Computed properties of Ru2IrCo (I4/mmm)

The starting structure is that of Ir (Fm-3m), with 1/2 of the Ir replaced by Ru and 1/4 of the Ir replaced by Co in one ordered arrangement.

Method
Structure relaxed by PBE in the program VASP. Relaxed separately: the machine-learned potential SevenNet-l3i5.

Computing times, on virtual CPUs of a shared server
Method | k-points | One run
PBE (VASP) | 15×15×15 | 3 min on 2 CPUs
SevenNet-l3i5 | n/a | under 1 s on 1 CPU
One run is the wall time to compute the 4-atom cell from scratch, at fixed geometry with those k-points, plus any analysis of its bands, orbitals and charges, which differs between methods.

The density of states is a broadened average over interpolated bands, and can be 20% or more from the value at the Fermi level itself. The properties listed below are for a state with no moment on Co. The Fermi velocity is from interpolated bands, which at times puts it 10 to 20% too low.

Structure
The crystal is tetragonal (I4/mmm). Its primitive cell in fractional coordinates:
a, b, c = 4.626, 4.626, 4.626 Å; α, β, γ = 132.55°, 132.55°, 69.37°
Co 0 0 0
Ru 0.75 0.25 0.5
Ru 0.25 0.75 0.5
Ir 0.5 0.5 0

Properties
Property | PBE | SevenNet-l3i5
Formation energy (eV/atom) | 0.071 | 0.062
Volume per atom (Å³) | 13.18 | 13.44
Bulk modulus (GPa) | n/a | 290
Density of states at E_F (states/eV per atom) | 1.26 | n/a
Mean Fermi velocity (10⁵ m/s) | 4.1 | n/a

It has no band gap in PBE, and the states at the Fermi level are mainly Ru d and Co d.

Stability
At 0 K, SevenNet-l3i5 finds no imaginary vibration in a supercell of 32 atoms. In PBE it is unstable against its elements.